Relaxed structures: CuSbF6

In CuSbF6, one Cu atom in 6 was replaced by Mg, Ag or Cd. All runs used one cell of 48 atoms, in which the atoms and the lattice relaxed.

CuSbF6 (P-31c), relaxed in r2SCAN+D4:
{"group": "P-31c", "cell": {"a": 5.082, "c": 9.74}, "sites": [["Cu", "2c", "1/3", "2/3", 0.25], ["F", "12i", 0.0245, 0.3201, 0.3837], ["Sb", "2b", 0, 0, 0]]}

CuSbF6 (P-31c), relaxed in HSE12:
{"group": "P-31c", "cell": {"a": 5.393, "c": 10.014}, "sites": [["Cu", "2c", "1/3", "2/3", 0.25], ["F", "12i", 0.0505, 0.3071, 0.3907], ["Sb", "2b", 0, 0, 0]]}

Mg substituting for Cu in CuSbF6 (P-31c), 1 in 6, relaxed in r2SCAN:
{"group": "R32", "cell": {"a": 8.92, "c": 29.081}, "sites": [["Cu", "6c", 0, 0, 0.1672], ["Cu", "9d", 0, 0.3337, 0], ["F", "18f", 0.0776, 0.863, 0.8761], ["F", "18f", 0.0791, 0.5405, 0.7128], ["F", "18f", 0.0805, 0.8753, 0.5422], ["F", "18f", 0.083, 0.5491, 0.3775], ["F", "18f", 0.0895, 0.5481, 0.0445], ["F", "18f", 0.0914, 0.874, 0.2107], ["Mg", "3b", 0, 0, 0.5], ["Sb", "18f", 0.0021, 0.6646, 0.0837]]}

Mg substituting for Cu in CuSbF6 (P-31c), 1 in 6, relaxed in PBEsol:
{"group": "R32", "cell": {"a": 9.042, "c": 28.997}, "sites": [["Cu", "6c", 0, 0, 0.333], ["Cu", "9e", 0, 0.3339, 0.5], ["F", "18f", 0.0722, 0.8645, 0.3761], ["F", "18f", 0.0736, 0.5365, 0.2116], ["F", "18f", 0.0763, 0.8735, 0.0424], ["F", "18f", 0.0769, 0.5417, 0.8769], ["F", "18f", 0.0812, 0.5415, 0.5438], ["F", "18f", 0.0826, 0.8722, 0.7101], ["Mg", "3a", 0, 0, 0], ["Sb", "18f", 0.0008, 0.665, 0.5835]]}

Mg substituting for Cu in CuSbF6 (P-31c), 1 in 6, relaxed in r2SCAN+D4:
{"group": "R32", "cell": {"a": 8.808, "c": 29.043}, "sites": [["Cu", "6c", 0, 0, 0.3328], ["Cu", "9e", 0, 0.3336, 0.5], ["F", "18f", 0.0833, 0.8657, 0.376], ["F", "18f", 0.0848, 0.5436, 0.2127], ["F", "18f", 0.0854, 0.8774, 0.042], ["F", "18f", 0.0887, 0.552, 0.8773], ["F", "18f", 0.0947, 0.5507, 0.5444], ["F", "18f", 0.0968, 0.8769, 0.7106], ["Mg", "3a", 0, 0, 0], ["Sb", "18f", 0.0018, 0.6643, 0.5837]]}

Mg substituting for Cu in CuSbF6 (P-31c), 1 in 6, relaxed in HSE06:
{"group": "R32", "cell": {"a": 9.304, "c": 29.684}, "sites": [["Cu", "6c", 0, 0, 0.3319], ["Cu", "9e", 0, 0.3344, 0.5], ["F", "18f", 0.0582, 0.8422, 0.3763], ["F", "18f", 0.0604, 0.5301, 0.2172], ["F", "18f", 0.0615, 0.867, 0.0425], ["F", "18f", 0.0641, 0.5522, 0.8798], ["F", "18f", 0.0841, 0.5519, 0.5465], ["F", "18f", 0.0845, 0.863, 0.7132], ["Mg", "3a", 0, 0, 0], ["Sb", "18f", 0.0008, 0.676, 0.9179]]}

Mg substituting for Cu in CuSbF6 (P-31c), 1 in 6, relaxed in HSE12:
{"group": "R32", "cell": {"a": 9.288, "c": 29.66}, "sites": [["Cu", "6c", 0, 0, 0.1682], ["Cu", "9d", 0, 0.3344, 0], ["F", "18f", 0.0583, 0.8405, 0.8761], ["F", "18f", 0.0605, 0.5299, 0.7178], ["F", "18f", 0.061, 0.8668, 0.5424], ["F", "18f", 0.0638, 0.5536, 0.3799], ["F", "18f", 0.0858, 0.5537, 0.0467], ["F", "18f", 0.086, 0.8631, 0.2135], ["Mg", "3b", 0, 0, 0.5], ["Sb", "18f", 0.0008, 0.6767, 0.418]]}

Ag substituting for Cu in CuSbF6 (P-31c), 1 in 6, relaxed in r2SCAN:
{"group": "R32", "cell": {"a": 9.004, "c": 29.558}, "sites": [["Ag", "3b", 0, 0, 0.5], ["Cu", "6c", 0, 0, 0.1662], ["Cu", "9d", 0, 0.3359, 0], ["F", "18f", 0.0682, 0.8553, 0.2111], ["F", "18f", 0.0739, 0.5499, 0.0453], ["F", "18f", 0.0862, 0.5415, 0.3778], ["F", "18f", 0.0922, 0.5607, 0.7082], ["F", "18f", 0.0924, 0.882, 0.8811], ["F", "18f", 0.0929, 0.5653, 0.2155], ["Sb", "18f", 0.0051, 0.6585, 0.5849]]}

Ag substituting for Cu in CuSbF6 (P-31c), 1 in 6, relaxed in PBEsol:
{"group": "R32", "cell": {"a": 9.151, "c": 29.337}, "sites": [["Ag", "3b", 0, 0, 0.5], ["Cu", "6c", 0, 0, 0.1658], ["Cu", "9d", 0, 0.3353, 0], ["F", "18f", 0.0595, 0.8558, 0.2103], ["F", "18f", 0.0652, 0.5418, 0.0449], ["F", "18f", 0.0786, 0.5342, 0.3768], ["F", "18f", 0.0831, 0.5529, 0.7079], ["F", "18f", 0.0857, 0.8812, 0.8803], ["F", "18f", 0.0914, 0.8577, 0.5477], ["Sb", "18f", 0.004, 0.6575, 0.5848]]}

Ag substituting for Cu in CuSbF6 (P-31c), 1 in 6, relaxed in r2SCAN+D4:
{"group": "R32", "cell": {"a": 8.858, "c": 29.558}, "sites": [["Ag", "3a", 0, 0, 0], ["Cu", "6c", 0, 0, 0.3335], ["Cu", "9e", 0, 0.3356, 0.5], ["F", "18f", 0.0768, 0.8585, 0.711], ["F", "18f", 0.0815, 0.5535, 0.5449], ["F", "18f", 0.0911, 0.5575, 0.716], ["F", "18f", 0.0924, 0.5452, 0.878], ["F", "18f", 0.0967, 0.8831, 0.3807], ["F", "18f", 0.0984, 0.5634, 0.2081], ["Sb", "18f", 0.0052, 0.6599, 0.0849]]}

Cd substituting for Cu in CuSbF6 (P-31c), 1 in 6, relaxed in r2SCAN (doubtful: two programs disagree under PBEsol):
{"group": "R32", "cell": {"a": 8.994, "c": 29.453}, "sites": [["Cd", "3b", 0, 0, 0.5], ["Cu", "6c", 0, 0, 0.1664], ["Cu", "9d", 0, 0.3359, 0], ["F", "18f", 0.0762, 0.8626, 0.2103], ["F", "18f", 0.0785, 0.5469, 0.045], ["F", "18f", 0.0846, 0.5503, 0.7098], ["F", "18f", 0.0855, 0.8751, 0.879], ["F", "18f", 0.0858, 0.5422, 0.3771], ["F", "18f", 0.0919, 0.8666, 0.5461], ["Sb", "18f", 0.0011, 0.6597, 0.5846]]}

Cd substituting for Cu in CuSbF6 (P-31c), 1 in 6, relaxed in PBEsol (doubtful: two programs disagree under PBEsol):
{"group": "R32", "cell": {"a": 9.127, "c": 29.296}, "sites": [["Cd", "3b", 0, 0, 0.5], ["Cu", "6c", 0, 0, 0.1662], ["Cu", "9d", 0, 0.3357, 0], ["F", "18f", 0.0681, 0.862, 0.2097], ["F", "18f", 0.0709, 0.5401, 0.0445], ["F", "18f", 0.0772, 0.5442, 0.7092], ["F", "18f", 0.079, 0.8748, 0.8785], ["F", "18f", 0.079, 0.5354, 0.3764], ["F", "18f", 0.0862, 0.8649, 0.5458], ["Sb", "18f", 0.0008, 0.6591, 0.5846]]}

Cd substituting for Cu in CuSbF6 (P-31c), 1 in 6, relaxed in r2SCAN+D4:
{"group": "R32", "cell": {"a": 8.859, "c": 29.433}, "sites": [["Cd", "3a", 0, 0, 0], ["Cu", "6c", 0, 0, 0.3335], ["Cu", "9e", 0, 0.3359, 0.5], ["F", "18f", 0.0832, 0.8655, 0.7102], ["F", "18f", 0.0853, 0.5505, 0.5448], ["F", "18f", 0.091, 0.5534, 0.2097], ["F", "18f", 0.0915, 0.8779, 0.3787], ["F", "18f", 0.0923, 0.5457, 0.8771], ["F", "18f", 0.099, 0.8704, 0.0462], ["Sb", "18f", 0.0011, 0.66, 0.0846]]}
